Relaxed structures: Rb2SiF6

In Rb2SiF6, one F atom in 24 was replaced by H, O or Cl. All runs used one cell of 36 atoms, in which the atoms and the lattice relaxed.

Rb2SiF6 (Fm-3m), relaxed in LDA (CP2K):
{"group": "Fm-3m", "cell": {"a": 8.177}, "sites": [["F", "24e", 0, 0, 0.2069], ["Rb", "8c", 0.25, 0.25, 0.25], ["Si", "4a", 0, 0, 0]]}

H substituting for F in Rb2SiF6 (Fm-3m), 1 in 24, relaxed in r2SCAN (VASP):
{"group": "P4mm", "cell": {"a": 8.407, "c": 8.327}, "sites": [["F", "1a", 0, 0, 0.2018], ["F", "1a", 0, 0, 0.7933], ["F", "1b", 0.5, 0.5, 0.8046], ["F", "2c", 0, 0.5, 0.2947], ["F", "2c", 0, 0.5, 0.703], ["F", "4e", 0, 0.2025, 0.9978], ["F", "4e", 0, 0.2976, 0.499], ["F", "4f", 0.2028, 0.5, 0.4985], ["F", "4f", 0.2953, 0.5, 0.0062], ["H", "1b", 0.5, 0.5, 0.1934], ["Rb", "4d", 0.2476, 0.2476, 0.2485], ["Rb", "4d", 0.2521, 0.2521, 0.7516], ["Si", "1a", 0, 0, 0.997], ["Si", "1b", 0.5, 0.5, 0.0106], ["Si", "2c", 0, 0.5, 0.4989]]}

H substituting for F in Rb2SiF6 (Fm-3m), 1 in 24, relaxed in PBEsol (Quantum ESPRESSO):
{"group": "P4mm", "cell": {"a": 8.442, "c": 8.362}, "sites": [["F", "1a", 0, 0, 0.2018], ["F", "1a", 0, 0, 0.7936], ["F", "1b", 0.5, 0.5, 0.8049], ["F", "2c", 0, 0.5, 0.2946], ["F", "2c", 0, 0.5, 0.7026], ["F", "4e", 0, 0.2023, 0.9979], ["F", "4e", 0, 0.2978, 0.4987], ["F", "4f", 0.2027, 0.5, 0.4984], ["F", "4f", 0.2955, 0.5, 0.0065], ["H", "1b", 0.5, 0.5, 0.1947], ["Rb", "4d", 0.2477, 0.2477, 0.2482], ["Rb", "4d", 0.2521, 0.2521, 0.7516], ["Si", "1a", 0, 0, 0.9972], ["Si", "1b", 0.5, 0.5, 0.0106], ["Si", "2c", 0, 0.5, 0.4986]]}

O substituting for F in Rb2SiF6 (Fm-3m), 1 in 24, spin-polarized, relaxed in r2SCAN (VASP):
{"group": "P4mm", "cell": {"a": 8.402, "c": 8.394}, "sites": [["F", "1a", 0, 0, 0.2027], ["F", "1a", 0, 0, 0.797], ["F", "1b", 0.5, 0.5, 0.7961], ["F", "2c", 0, 0.5, 0.2977], ["F", "2c", 0, 0.5, 0.7033], ["F", "4e", 0, 0.2026, 0.9999], ["F", "4e", 0, 0.2973, 0.5005], ["F", "4f", 0.2024, 0.5, 0.5006], ["F", "4f", 0.2963, 0.5, 0.998], ["O", "1b", 0.5, 0.5, 0.205], ["Rb", "4d", 0.2491, 0.2491, 0.251], ["Rb", "4d", 0.2496, 0.2496, 0.7494], ["Si", "1a", 0, 0, 0.9998], ["Si", "1b", 0.5, 0.5, 0.9985], ["Si", "2c", 0, 0.5, 0.5005]]}

O substituting for F in Rb2SiF6 (Fm-3m), 1 in 24, spin-polarized, relaxed in PBEsol (Quantum ESPRESSO):
{"group": "P4mm", "cell": {"a": 8.433, "c": 8.443}, "sites": [["F", "1a", 0, 0, 0.203], ["F", "1a", 0, 0, 0.7982], ["F", "1b", 0.5, 0.5, 0.7957], ["F", "2c", 0, 0.5, 0.2983], ["F", "2c", 0, 0.5, 0.703], ["F", "4e", 0, 0.2025, 0.0006], ["F", "4e", 0, 0.2973, 0.5006], ["F", "4f", 0.2024, 0.5, 0.5008], ["F", "4f", 0.2962, 0.5, 0.9969], ["O", "1b", 0.5, 0.5, 0.2024], ["Rb", "4d", 0.2493, 0.2493, 0.7493], ["Rb", "4d", 0.2497, 0.2497, 0.2513], ["Si", "1a", 0, 0, 0.0006], ["Si", "1b", 0.5, 0.5, 0.9976], ["Si", "2c", 0, 0.5, 0.5007]]}

Cl substituting for F in Rb2SiF6 (Fm-3m), 1 in 24, relaxed in r2SCAN (VASP) (doubtful):
{"group": "P4mm", "cell": {"a": 8.549, "c": 8.338}, "sites": [["Cl", "1b", 0.5, 0.5, 0.2631], ["F", "1a", 0, 0, 0.1962], ["F", "1a", 0, 0, 0.7878], ["F", "1b", 0.5, 0.5, 0.7902], ["F", "2c", 0, 0.5, 0.2982], ["F", "2c", 0, 0.5, 0.7065], ["F", "4e", 0, 0.1991, 0.9925], ["F", "4e", 0, 0.2999, 0.5019], ["F", "4f", 0.1983, 0.5, 0.5032], ["F", "4f", 0.3017, 0.5, 0.9963], ["Rb", "4d", 0.2395, 0.2395, 0.2508], ["Rb", "4d", 0.251, 0.251, 0.7465], ["Si", "1a", 0, 0, 0.9908], ["Si", "1b", 0.5, 0.5, 0.9931], ["Si", "2c", 0, 0.5, 0.5024]]}

Cl substituting for F in Rb2SiF6 (Fm-3m), 1 in 24, relaxed in PBEsol (Quantum ESPRESSO):
{"group": "P4mm", "cell": {"a": 8.565, "c": 8.42}, "sites": [["Cl", "1b", 0.5, 0.5, 0.2571], ["F", "1a", 0, 0, 0.1979], ["F", "1a", 0, 0, 0.7917], ["F", "1b", 0.5, 0.5, 0.7879], ["F", "2c", 0, 0.5, 0.2997], ["F", "2c", 0, 0.5, 0.7054], ["F", "4e", 0, 0.1994, 0.9952], ["F", "4e", 0, 0.2996, 0.502], ["F", "4f", 0.1987, 0.5, 0.5035], ["F", "4f", 0.3015, 0.5, 0.9929], ["Rb", "4d", 0.2402, 0.2402, 0.2517], ["Rb", "4d", 0.2503, 0.2503, 0.7465], ["Si", "1a", 0, 0, 0.9937], ["Si", "1b", 0.5, 0.5, 0.9893], ["Si", "2c", 0, 0.5, 0.5026]]}

Cl substituting for F in Rb2SiF6 (Fm-3m), 1 in 24, relaxed in LDA (CP2K):
{"group": "P4mm", "cell": {"a": 8.333, "c": 8.106}, "sites": [["Cl", "1b", 0.5, 0.5, 0.2709], ["F", "1a", 0, 0, 0.1992], ["F", "1a", 0, 0, 0.782], ["F", "1b", 0.5, 0.5, 0.7887], ["F", "2c", 0, 0.5, 0.2933], ["F", "2c", 0, 0.5, 0.7105], ["F", "4e", 0, 0.203, 0.9911], ["F", "4e", 0, 0.2959, 0.5014], ["F", "4f", 0.2022, 0.5, 0.5027], ["F", "4f", 0.2975, 0.5, 0.9991], ["Rb", "4d", 0.2393, 0.2393, 0.2497], ["Rb", "4d", 0.2513, 0.2513, 0.7466], ["Si", "1a", 0, 0, 0.9892], ["Si", "1b", 0.5, 0.5, 0.9966], ["Si", "2c", 0, 0.5, 0.5019]]}
